Crystal record: CaAg2SiS3Se (P1)

CaAg2SiS3Se was built from BaAg2SiS3Se (P1) by replacing Ba by Ca.

The geometry is from r2SCAN (500 eV cutoff). Values from the hybrid HSE06 and PBEsol follow a separate relaxation.

Computing times, on virtual CPUs of a shared AMD EPYC server
Method | k-points | One run
r2SCAN | 5×5×6 | 2.7 min on 1 CPU
PBEsol | 5×5×6 | 77 s on 1 CPU
r2SCAN+SOC | 5×5×6 | 2.6 min on 2 CPUs
HSE06 | 3×3×3 | 93 s on 1 CPU
One run is the wall time to compute the 8-atom cell from scratch, at fixed geometry with those k-points, plus any analysis of its bands, orbitals and charges, which differs between methods. Semilocal runs correct the energies, forces and stresses of HSE06 for a coarse k-mesh, and a single run's time leaves them out.

The formation energy's elemental references include the S8 molecule. The HSE06 k-mesh is coarse, which can put its gap about 0.05 eV off.

Property | Method and value
Band gap (eV) | r2SCAN gives 0.85, HSE06 gives 1.57, PBEsol gives 0.26
Formation energy (eV/atom) | r2SCAN gives −0.930, HSE06 gives −0.894, PBEsol gives −0.792
Volume per atom (Å³) | r2SCAN gives 22.16, HSE06 gives 22.79, PBEsol gives 21.17
Bulk modulus (GPa) | PBEsol gives 46
Harmonic-mean electron mass (m_e) | r2SCAN gives 0.270
Harmonic-mean hole mass (m_e) | r2SCAN gives 0.39

In r2SCAN the gap is indirect; the valence edge is mainly S p and Ag d; the conduction edge is mainly Ag s and S s.

At 0 K, r2SCAN finds no imaginary vibration at the zone centre, though the machine-learned potential PET-OMAD-S finds it unstable, with imaginary vibration in a supercell of 64 atoms (down to 45i cm⁻¹).

The crystal is triclinic (P1). Its primitive cell in fractional coordinates:
a, b, c = 6.07, 6.115, 6.074 Å; α, β, γ = 107.47°, 111.02°, 108.07°
Si 0.7097 0.1988 0.5058
S 0.0627 0.1968 0.5147
S 0.6975 0.5393 0.4944
S 0.6993 0.1829 0.8473
Se 0.3441 0.8358 0.1349
Ag 0.9876 0.9917 0.0111
Ag 0.4144 0.3864 0.0006
Ca 0.2163 0.7002 0.5323